Relaxed structures: Co2HfSi2

In Co2HfSi2, one Si atom in 10 was replaced by Nb, Rh or Re. All runs used one cell of 25 atoms, in which the atoms and the lattice relaxed.

Co2HfSi2 (I4/mmm), relaxed in SG4 (VASP):
{"group": "I4/mmm", "cell": {"a": 3.689, "c": 9.526}, "sites": [["Co", "4d", 0, 0.5, 0.25], ["Hf", "2a", 0, 0, 0], ["Si", "4e", 0, 0, 0.3787]]}

Nb substituting for Si in Co2HfSi2 (I4/mmm), 1 in 10, relaxed in r2SCAN (our DFT code):
{"group": "I4", "cell": {"a": 8.34, "c": 9.698}, "sites": [["Co", "4b", 0, 0.5, 0.3519], ["Co", "8c", 0.0986, 0.8001, 0.3539], ["Co", "8c", 0.1052, 0.7903, 0.8432], ["Hf", "2a", 0, 0, 0.5969], ["Hf", "8c", 0.1008, 0.3029, 0.1037], ["Nb", "2a", 0, 0, 0.965], ["Si", "2a", 0, 0, 0.224], ["Si", "8c", 0.0996, 0.2996, 0.4802], ["Si", "8c", 0.1017, 0.304, 0.7215]]}

Nb substituting for Si in Co2HfSi2 (I4/mmm), 1 in 10, relaxed in PBEsol (our DFT code):
{"group": "I4", "cell": {"a": 8.314, "c": 9.676}, "sites": [["Co", "4b", 0, 0.5, 0.352], ["Co", "8c", 0.0984, 0.8001, 0.354], ["Co", "8c", 0.1052, 0.7904, 0.8431], ["Hf", "2a", 0, 0, 0.5975], ["Hf", "8c", 0.1005, 0.3026, 0.1033], ["Nb", "2a", 0, 0, 0.9652], ["Si", "2a", 0, 0, 0.2237], ["Si", "8c", 0.0997, 0.2997, 0.4806], ["Si", "8c", 0.1018, 0.3044, 0.7213]]}

Nb substituting for Si in Co2HfSi2 (I4/mmm), 1 in 10, relaxed in SG4 (VASP):
{"group": "I4", "cell": {"a": 8.312, "c": 9.668}, "sites": [["Co", "4b", 0, 0.5, 0.3521], ["Co", "8c", 0.0984, 0.8001, 0.354], ["Co", "8c", 0.1053, 0.7902, 0.843], ["Hf", "2a", 0, 0, 0.5976], ["Hf", "8c", 0.1006, 0.3027, 0.1033], ["Nb", "2a", 0, 0, 0.9654], ["Si", "2a", 0, 0, 0.2235], ["Si", "8c", 0.0998, 0.2996, 0.4809], ["Si", "8c", 0.1017, 0.3043, 0.7211]]}

Nb substituting for Si in Co2HfSi2 (I4/mmm), 1 in 10, relaxed in HSE06 (our DFT code):
{"group": "I4", "cell": {"a": 8.342, "c": 9.624}, "sites": [["Co", "4b", 0, 0.5, 0.3516], ["Co", "8c", 0.0993, 0.8, 0.3536], ["Co", "8c", 0.1045, 0.7908, 0.8442], ["Hf", "2a", 0, 0, 0.5943], ["Hf", "8c", 0.1003, 0.3018, 0.1039], ["Nb", "2a", 0, 0, 0.9658], ["Si", "2a", 0, 0, 0.225], ["Si", "8c", 0.099, 0.2994, 0.4781], ["Si", "8c", 0.1015, 0.3031, 0.7232]]}

Rh substituting for Si in Co2HfSi2 (I4/mmm), 1 in 10, relaxed in r2SCAN (our DFT code):
{"group": "I4", "cell": {"a": 8.308, "c": 9.624}, "sites": [["Co", "4b", 0, 0.5, 0.3495], ["Co", "8c", 0.0993, 0.7973, 0.3544], ["Co", "8c", 0.0997, 0.7998, 0.842], ["Hf", "2a", 0, 0, 0.5962], ["Hf", "8c", 0.099, 0.2983, 0.0989], ["Rh", "2a", 0, 0, 0.0046], ["Si", "2a", 0, 0, 0.2324], ["Si", "8c", 0.1013, 0.3018, 0.7207], ["Si", "8c", 0.103, 0.3018, 0.476]]}

Rh substituting for Si in Co2HfSi2 (I4/mmm), 1 in 10, relaxed in PBEsol (our DFT code):
{"group": "I4", "cell": {"a": 8.277, "c": 9.617}, "sites": [["Co", "4b", 0, 0.5, 0.349], ["Co", "8c", 0.0992, 0.8008, 0.8428], ["Co", "8c", 0.0997, 0.7968, 0.3544], ["Hf", "2a", 0, 0, 0.5951], ["Hf", "8c", 0.0988, 0.2982, 0.0987], ["Rh", "2a", 0, 0, 0.0053], ["Si", "2a", 0, 0, 0.2333], ["Si", "8c", 0.1011, 0.3016, 0.7199], ["Si", "8c", 0.103, 0.3022, 0.4763]]}

Rh substituting for Si in Co2HfSi2 (I4/mmm), 1 in 10, relaxed in SG4 (VASP):
{"group": "I4", "cell": {"a": 8.274, "c": 9.612}, "sites": [["Co", "4b", 0, 0.5, 0.349], ["Co", "8c", 0.0992, 0.8008, 0.8429], ["Co", "8c", 0.0997, 0.7968, 0.3544], ["Hf", "2a", 0, 0, 0.5951], ["Hf", "8c", 0.0988, 0.298, 0.0987], ["Rh", "2a", 0, 0, 0.0049], ["Si", "2a", 0, 0, 0.2331], ["Si", "8c", 0.1011, 0.3016, 0.7196], ["Si", "8c", 0.1029, 0.3021, 0.4766]]}

Rh substituting for Si in Co2HfSi2 (I4/mmm), 1 in 10, relaxed in HSE06 (our DFT code):
{"group": "I4", "cell": {"a": 8.321, "c": 9.536}, "sites": [["Co", "4b", 0, 0.5, 0.35], ["Co", "8c", 0.099, 0.7976, 0.3549], ["Co", "8c", 0.1003, 0.7986, 0.8404], ["Hf", "2a", 0, 0, 0.5975], ["Hf", "8c", 0.0991, 0.2957, 0.0984], ["Rh", "2a", 0, 0, 0.0065], ["Si", "2a", 0, 0, 0.2343], ["Si", "8c", 0.1015, 0.3023, 0.7231], ["Si", "8c", 0.1034, 0.302, 0.4738]]}

Re substituting for Si in Co2HfSi2 (I4/mmm), 1 in 10, relaxed in r2SCAN (our DFT code):
{"group": "I4", "cell": {"a": 8.308, "c": 9.685}, "sites": [["Co", "4b", 0, 0.5, 0.3513], ["Co", "8c", 0.0999, 0.7984, 0.355], ["Co", "8c", 0.1018, 0.7978, 0.8434], ["Hf", "2a", 0, 0, 0.5971], ["Hf", "8c", 0.0986, 0.2951, 0.0993], ["Re", "2a", 0, 0, 0.9872], ["Si", "2a", 0, 0, 0.2285], ["Si", "8c", 0.1005, 0.3009, 0.4779], ["Si", "8c", 0.1006, 0.3036, 0.7206]]}

Re substituting for Si in Co2HfSi2 (I4/mmm), 1 in 10, relaxed in PBEsol (our DFT code):
{"group": "I4", "cell": {"a": 8.28, "c": 9.669}, "sites": [["Co", "4b", 0, 0.5, 0.3511], ["Co", "8c", 0.1, 0.7983, 0.3549], ["Co", "8c", 0.1018, 0.7981, 0.8438], ["Hf", "2a", 0, 0, 0.5967], ["Hf", "8c", 0.0986, 0.2954, 0.0992], ["Re", "2a", 0, 0, 0.9871], ["Si", "2a", 0, 0, 0.2288], ["Si", "8c", 0.1005, 0.301, 0.4783], ["Si", "8c", 0.1005, 0.3037, 0.7201]]}

Re substituting for Si in Co2HfSi2 (I4/mmm), 1 in 10, relaxed in SG4 (VASP):
{"group": "I4", "cell": {"a": 8.277, "c": 9.664}, "sites": [["Co", "4b", 0, 0.5, 0.3511], ["Co", "8c", 0.1, 0.7983, 0.3548], ["Co", "8c", 0.1019, 0.7979, 0.844], ["Hf", "2a", 0, 0, 0.5966], ["Hf", "8c", 0.0988, 0.2956, 0.0994], ["Re", "2a", 0, 0, 0.9863], ["Si", "2a", 0, 0, 0.2283], ["Si", "8c", 0.1004, 0.301, 0.4786], ["Si", "8c", 0.1005, 0.3036, 0.7199]]}

Re substituting for Si in Co2HfSi2 (I4/mmm), 1 in 10, relaxed in HSE06 (our DFT code):
{"group": "I4", "cell": {"a": 8.315, "c": 9.605}, "sites": [["Co", "4b", 0, 0.5, 0.3513], ["Co", "8c", 0.0998, 0.7982, 0.3565], ["Co", "8c", 0.101, 0.7978, 0.8414], ["Hf", "2a", 0, 0, 0.5974], ["Hf", "8c", 0.0982, 0.2924, 0.0984], ["Re", "2a", 0, 0, 0.9907], ["Si", "2a", 0, 0, 0.2317], ["Si", "8c", 0.1017, 0.3018, 0.4753], ["Si", "8c", 0.1017, 0.304, 0.7228]]}
